Relaxed structures: Fe2Cu4Al5In3

In Fe2Cu4Al5In3, every Fe atom was replaced by Cr, Co or Ru. Each began in the structure of Fe2Cu4Al5In3, and the atoms and the lattice relaxed within its symmetry.

Fe2Cu4Al5In3 (C2), spin-polarized, relaxed in PBEsol (VASP):
{"group": "C2", "cell": {"a": 5.945, "b": 12.086, "c": 5.923, "beta": 90.81}, "sites": [["Al", "2a", 0, 0.1444, 0], ["Al", "2a", 0, 0.3645, 0], ["Al", "2a", 0, 0.6296, 0], ["Al", "2b", 0, 0.1342, 0.5], ["Al", "2b", 0, 0.8664, 0.5], ["Cu", "4c", 0.2289, 0.0145, 0.2343], ["Cu", "4c", 0.2362, 0.993, 0.7646], ["Fe", "4c", 0.242, 0.2452, 0.2484], ["In", "2a", 0, 0.8562, 0], ["In", "2b", 0, 0.3678, 0.5], ["In", "2b", 0, 0.6315, 0.5]]}
